Crystal record: RbLiPtF6 (P312)

This crystal was derived from RbLiRhF6 (P312) by replacing Rh by Pt.

PBEsol: plane-wave DFT (our DFT code), gave the structure
HSE06: hybrid DFT (VASP), at the PBEsol geometry
PBEsol+SOC: plane-wave DFT (VASP), at the PBEsol geometry
SevenNet-0: machine-learned potential, relaxed for itself

Computing times, on virtual CPUs of a shared AMD EPYC server
Method | k-points | One run
PBEsol (our DFT code) | 5×5×4 | 18 s on 1 CPU
PBEsol+SOC (VASP) | 5×5×4 | not given
r2SCAN (our DFT code) | 5×5×4 | 20 s on 1 CPU
HLE17 (VASP) | 5×5×4 | not given
TASK (VASP) | 5×5×4 | not given
HSE06 (VASP) | 3×3×2 | not given
r2SCANh (our DFT code) | 3×3×3 | 61 s on 1 CPU
r2SCANh (VASP) | 3×3×2 | not given
SevenNet-0 | n/a | under 1 s on 1 CPU
One run is the wall time to compute the 9-atom cell from scratch, at fixed geometry with those k-points, plus any analysis of its bands, orbitals and charges, which differs between methods. Semilocal runs correct the energies, forces and stresses of r2SCANh (our DFT code) for a coarse k-mesh, and a single run's time leaves them out.

Band gap (eV): PBEsol gives 2.78, HSE06 gives 5.02, PBEsol+SOC gives 2.49
Formation energy (eV/atom): PBEsol gives −2.148, SevenNet-0 gives −2.111
Volume per atom (Å³): PBEsol gives 16.56, SevenNet-0 gives 17.06
Bulk modulus (GPa): PBEsol gives 26, SevenNet-0 gives 26
Shear modulus (GPa): PBEsol gives 11, SevenNet-0 gives 11
Debye temperature from elasticity (K): PBEsol gives 208, SevenNet-0 gives 204
Highest TO phonon at Γ (cm⁻¹): PBEsol gives 582, SevenNet-0 gives 562

In PBEsol the gap is nearly direct; the valence edge is mainly Pt d and F p; the conduction edge is mainly Pt d and F p. LDA in the program GPAW disagrees on the volume per atom, giving 15.19 Å³.

At 0 K, PBEsol finds no imaginary vibration at the zone centre.

{"space_group": "P312 (No. 149)", "abc_angstrom": [5.297, 5.297, 6.136], "angles": [90, 90, 120], "sites": [["Li", "1d", 0.3333, 0.6667, 0.5], ["F", "6l", 0.6466, 0.0181, 0.3241], ["Rb", "1a", 0, 0, 0], ["Pt", "1f", 0.6667, 0.3333, 0.5]]}

Rb has 6 F at 2.77 Å; Li has 6 F at 2.07 Å; Pt has 6 F at 1.95 Å.